Relaxed structures: Sr4Zn3Ga

One point defect at a time was put into Sr4Zn3Ga: Ga vacancy; Sr vacancy (next to 4 Ga and 3 Zn); Ga interstitial. The perfect cell has 32 atoms. Its lattice was held, and the atoms relaxed.

A neutral Ga vacancy in Sr4Zn3Ga (Pmm2), 32-atom cell, relaxed in r2SCAN:
{"group": "Fmm2", "cell": {"a": 9.764, "b": 18.284, "c": 22.369}, "sites": [["Ga", "4a", 0, 0, 0.8282], ["Ga", "8c", 0, 0.2479, 0.8332], ["Sr", "4a", 0, 0, 0.4843], ["Sr", "4a", 0, 0, 0.9776], ["Sr", "8b", 0.25, 0.25, 0.2323], ["Sr", "8c", 0, 0.1229, 0.6296], ["Sr", "8c", 0, 0.1259, 0.1243], ["Sr", "8c", 0, 0.2492, 0.4814], ["Sr", "8d", 0.2297, 0, 0.2348], ["Sr", "16e", 0.2487, 0.1287, 0.3754], ["Zn", "8b", 0.25, 0.25, 0.079], ["Zn", "8c", 0, 0.1251, 0.7799], ["Zn", "8c", 0, 0.1329, 0.2736], ["Zn", "8d", 0.2468, 0, 0.0799], ["Zn", "16e", 0.2473, 0.1247, 0.5279]]}

A neutral Ga vacancy in Sr4Zn3Ga (Pmm2), 32-atom cell, relaxed in PBEsol:
{"group": "Fmm2", "cell": {"a": 9.56, "b": 18.012, "c": 22.301}, "sites": [["Ga", "4a", 0, 0, 0.8297], ["Ga", "8c", 0, 0.2488, 0.8343], ["Sr", "4a", 0, 0, 0.4842], ["Sr", "4a", 0, 0, 0.9782], ["Sr", "8b", 0.25, 0.25, 0.2326], ["Sr", "8c", 0, 0.1233, 0.6289], ["Sr", "8c", 0, 0.1258, 0.1246], ["Sr", "8c", 0, 0.2495, 0.4813], ["Sr", "8d", 0.2331, 0, 0.2343], ["Sr", "16e", 0.2487, 0.1277, 0.3754], ["Zn", "8b", 0.25, 0.25, 0.0803], ["Zn", "8c", 0, 0.1254, 0.7783], ["Zn", "8c", 0, 0.1304, 0.2737], ["Zn", "8d", 0.2468, 0, 0.081], ["Zn", "16e", 0.2478, 0.1247, 0.5267]]}

A neutral Sr vacancy (next to 4 Ga and 3 Zn) in Sr4Zn3Ga (Pmm2), 32-atom cell, relaxed in r2SCAN:
{"group": "Fmm2", "cell": {"a": 9.764, "b": 18.284, "c": 22.369}, "sites": [["Ga", "16e", 0.239, 0.1268, 0.9527], ["Sr", "4a", 0, 0, 0.0004], ["Sr", "8b", 0.25, 0.25, 0.2488], ["Sr", "8c", 0, 0.1238, 0.3643], ["Sr", "8c", 0, 0.1253, 0.855], ["Sr", "8c", 0, 0.2451, 0.0013], ["Sr", "8d", 0.2366, 0, 0.2538], ["Sr", "16e", 0.2363, 0.1187, 0.6018], ["Zn", "4a", 0, 0, 0.1505], ["Zn", "4a", 0, 0, 0.668], ["Zn", "8b", 0.25, 0.25, 0.403], ["Zn", "8c", 0, 0.1253, 0.1999], ["Zn", "8c", 0, 0.1275, 0.7065], ["Zn", "8c", 0, 0.2498, 0.6509], ["Zn", "8d", 0.2367, 0, 0.4128]]}

A neutral Sr vacancy (next to 4 Ga and 3 Zn) in Sr4Zn3Ga (Pmm2), 32-atom cell, relaxed in PBEsol:
{"group": "Fmm2", "cell": {"a": 9.56, "b": 18.012, "c": 22.301}, "sites": [["Ga", "16e", 0.2406, 0.1267, 0.954], ["Sr", "4a", 0, 0, 0.0006], ["Sr", "8b", 0.25, 0.25, 0.2495], ["Sr", "8c", 0, 0.1241, 0.3627], ["Sr", "8c", 0, 0.1246, 0.8556], ["Sr", "8c", 0, 0.2464, 0.0009], ["Sr", "8d", 0.2398, 0, 0.2535], ["Sr", "16e", 0.2382, 0.1195, 0.6025], ["Zn", "4a", 0, 0, 0.1501], ["Zn", "4a", 0, 0, 0.6641], ["Zn", "8b", 0.25, 0.25, 0.4014], ["Zn", "8c", 0, 0.125, 0.2026], ["Zn", "8c", 0, 0.1276, 0.7074], ["Zn", "8c", 0, 0.2495, 0.1499], ["Zn", "8d", 0.2386, 0, 0.4106]]}

A neutral Ga interstitial in Sr4Zn3Ga (Pmm2), 32-atom cell, relaxed in r2SCAN:
{"group": "Fmm2", "cell": {"a": 9.764, "b": 18.284, "c": 22.369}, "sites": [["Ga", "4a", 0, 0, 0.2322], ["Ga", "4a", 0, 0, 0.3438], ["Ga", "4a", 0, 0, 0.8355], ["Ga", "8c", 0, 0.2476, 0.3287], ["Sr", "4a", 0, 0, 0.4838], ["Sr", "4a", 0, 0, 0.9794], ["Sr", "8b", 0.25, 0.25, 0.2314], ["Sr", "8c", 0, 0.1204, 0.127], ["Sr", "8c", 0, 0.1343, 0.6209], ["Sr", "8c", 0, 0.2476, 0.9773], ["Sr", "8d", 0.199, 0, 0.724], ["Sr", "16e", 0.2488, 0.1237, 0.3742], ["Zn", "8b", 0.25, 0.25, 0.0766], ["Zn", "8c", 0, 0.1243, 0.2784], ["Zn", "8c", 0, 0.1277, 0.7774], ["Zn", "8d", 0.2436, 0, 0.5764], ["Zn", "16e", 0.2462, 0.1254, 0.0271]]}

A neutral Ga interstitial in Sr4Zn3Ga (Pmm2), 32-atom cell, relaxed in PBEsol:
{"group": "Fmm2", "cell": {"a": 9.56, "b": 18.012, "c": 22.301}, "sites": [["Ga", "4a", 0, 0, 0.2279], ["Ga", "4a", 0, 0, 0.3416], ["Ga", "4a", 0, 0, 0.8371], ["Ga", "8c", 0, 0.2473, 0.33], ["Sr", "4a", 0, 0, 0.4826], ["Sr", "4a", 0, 0, 0.9804], ["Sr", "8b", 0.25, 0.25, 0.2314], ["Sr", "8c", 0, 0.1221, 0.1262], ["Sr", "8c", 0, 0.1337, 0.6211], ["Sr", "8c", 0, 0.2481, 0.9777], ["Sr", "8d", 0.1969, 0, 0.7253], ["Sr", "16e", 0.2489, 0.1241, 0.3745], ["Zn", "8b", 0.25, 0.25, 0.078], ["Zn", "8c", 0, 0.1242, 0.2771], ["Zn", "8c", 0, 0.1281, 0.7774], ["Zn", "8d", 0.2429, 0, 0.5789], ["Zn", "16e", 0.2469, 0.1252, 0.0255]]}
